Relaxed structures: TiCo

In TiCo, one Co atom in 16 was replaced by Fe, Ni or Rh. All runs used one cell of 32 atoms, in which the atoms and the lattice relaxed.

Fe substituting for Co in TiCo (Pm-3m), 1 in 16, spin-polarized, relaxed in PBEsol:
{"group": "Fm-3m", "cell": {"a": 11.759}, "sites": [["Co", "4b", 0, 0, 0.5], ["Co", "8c", 0.25, 0.25, 0.25], ["Co", "24d", 0, 0.25, 0.25], ["Co", "24e", 0, 0, 0.25], ["Fe", "4a", 0, 0, 0], ["Ti", "32f", 0.1244, 0.1244, 0.1244], ["Ti", "32f", 0.1252, 0.1252, 0.3748]]}

Fe substituting for Co in TiCo (Pm-3m), 1 in 16, spin-polarized, relaxed in r2SCAN:
{"group": "Fm-3m", "cell": {"a": 11.952}, "sites": [["Co", "4b", 0, 0, 0.5], ["Co", "8c", 0.25, 0.25, 0.25], ["Co", "24d", 0, 0.25, 0.25], ["Co", "24e", 0, 0, 0.2508], ["Fe", "4a", 0, 0, 0], ["Ti", "32f", 0.1243, 0.1243, 0.1243], ["Ti", "32f", 0.1253, 0.1253, 0.3748]]}

Ni substituting for Co in TiCo (Pm-3m), 1 in 16, spin-polarized, relaxed in PBEsol:
{"group": "Fm-3m", "cell": {"a": 11.767}, "sites": [["Co", "4b", 0, 0, 0.5], ["Co", "8c", 0.25, 0.25, 0.25], ["Co", "24d", 0, 0.25, 0.25], ["Co", "24e", 0, 0, 0.2509], ["Ni", "4a", 0, 0, 0], ["Ti", "32f", 0.1248, 0.1248, 0.3752], ["Ti", "32f", 0.1251, 0.1251, 0.1251]]}

Ni substituting for Co in TiCo (Pm-3m), 1 in 16, spin-polarized, relaxed in r2SCAN (doubtful):
{"group": "Fm-3m", "cell": {"a": 11.959}, "sites": [["Co", "4b", 0, 0, 0.5], ["Co", "8c", 0.25, 0.25, 0.25], ["Co", "24d", 0, 0.25, 0.25], ["Co", "24e", 0, 0, 0.25], ["Ni", "4a", 0, 0, 0], ["Ti", "32f", 0.1249, 0.1249, 0.1249], ["Ti", "32f", 0.125, 0.125, 0.375]]}

Rh substituting for Co in TiCo (Pm-3m), 1 in 16, spin-polarized, relaxed in PBEsol:
{"group": "Fm-3m", "cell": {"a": 11.8}, "sites": [["Co", "4b", 0, 0, 0.5], ["Co", "8c", 0.25, 0.25, 0.25], ["Co", "24d", 0, 0.25, 0.25], ["Co", "24e", 0, 0, 0.2495], ["Rh", "4a", 0, 0, 0], ["Ti", "32f", 0.1242, 0.1242, 0.3758], ["Ti", "32f", 0.1273, 0.1273, 0.1273]]}

Rh substituting for Co in TiCo (Pm-3m), 1 in 16, spin-polarized, relaxed in r2SCAN:
{"group": "Fm-3m", "cell": {"a": 11.984}, "sites": [["Co", "4b", 0, 0, 0.5], ["Co", "8c", 0.25, 0.25, 0.25], ["Co", "24d", 0, 0.25, 0.25], ["Co", "24e", 0, 0, 0.2498], ["Rh", "4a", 0, 0, 0], ["Ti", "32f", 0.1244, 0.1244, 0.3756], ["Ti", "32f", 0.127, 0.127, 0.127]]}
